Relaxed structures: CdPbSTe

In CdPbSTe, every Cd atom was replaced by Zn or Hg. Each began in the structure of CdPbSTe, and the atoms and the lattice relaxed within its symmetry.

CdPbSTe (R3m), relaxed in PBEsol (VASP):
{"group": "R3m", "cell": {"a": 4.198, "c": 20.57}, "sites": [["Cd", "3a", 0, 0, 0.0102], ["Pb", "3a", 0, 0, 0.4922], ["S", "3a", 0, 0, 0.7406], ["Te", "3a", 0, 0, 0.2569]]}

CdPbSTe (R3m), relaxed in LDA (SIESTA):
{"group": "R3m", "cell": {"a": 4.177, "c": 20.369}, "sites": [["Cd", "3a", 0, 0, 0.9894], ["Pb", "3a", 0, 0, 0.5077], ["S", "3a", 0, 0, 0.2604], ["Te", "3a", 0, 0, 0.7425]]}

ZnPbSTe (R3m), unstable to distortion according to a learned potential, relaxed in PBEsol (VASP) (doubtful):
{"group": "R3m", "cell": {"a": 3.975, "c": 21.928}, "sites": [["Pb", "3a", 0, 0, 0.5002], ["S", "3a", 0, 0, 0.2773], ["Te", "3a", 0, 0, 0.7459], ["Zn", "3a", 0, 0, 0.9766]]}

ZnPbSTe (R3m), unstable to distortion according to a learned potential, relaxed in LDA (SIESTA) (doubtful: it relaxed to a cell whose proportions differ from the given one's by over 8%):
{"group": "R3m", "cell": {"a": 4.006, "c": 20.383}, "sites": [["Pb", "3a", 0, 0, 0.5064], ["S", "3a", 0, 0, 0.268], ["Te", "3a", 0, 0, 0.7388], ["Zn", "3a", 0, 0, 0.9868]]}

HgPbSTe (R3m), unstable to distortion according to a learned potential, relaxed in PBEsol (VASP):
{"group": "R3m", "cell": {"a": 4.252, "c": 20.256}, "sites": [["Hg", "3a", 0, 0, 0.0061], ["Pb", "3a", 0, 0, 0.4898], ["S", "3a", 0, 0, 0.7464], ["Te", "3a", 0, 0, 0.2577]]}

HgPbSTe (R3m), unstable to distortion according to a learned potential, relaxed in r2SCAN (VASP):
{"group": "R3m", "cell": {"a": 4.378, "c": 20.823}, "sites": [["Hg", "3a", 0, 0, 0.005], ["Pb", "3a", 0, 0, 0.5147], ["S", "3a", 0, 0, 0.2452], ["Te", "3a", 0, 0, 0.7351]]}

HgPbSTe (R3m), unstable to distortion according to a learned potential, relaxed in LDA (SIESTA):
{"group": "R3m", "cell": {"a": 4.208, "c": 20.229}, "sites": [["Hg", "3a", 0, 0, 0.9916], ["Pb", "3a", 0, 0, 0.5091], ["S", "3a", 0, 0, 0.2572], ["Te", "3a", 0, 0, 0.7421]]}

HgPbSTe (R3m), held on the lattice of CdPbSTe, relaxed in PBEsol (VASP):
{"group": "R3m", "cell": {"a": 4.2, "c": 20.56}, "sites": [["Hg", "3a", 0, 0, 0.9927], ["Pb", "3a", 0, 0, 0.5095], ["S", "3a", 0, 0, 0.2547], ["Te", "3a", 0, 0, 0.7431]]}

HgPbSTe (R3m), held on the lattice of CdPbSTe, relaxed in LDA (SIESTA):
{"group": "R3m", "cell": {"a": 4.178, "c": 20.372}, "sites": [["Hg", "3a", 0, 0, 0.0087], ["Pb", "3a", 0, 0, 0.4913], ["S", "3a", 0, 0, 0.7424], ["Te", "3a", 0, 0, 0.2576]]}
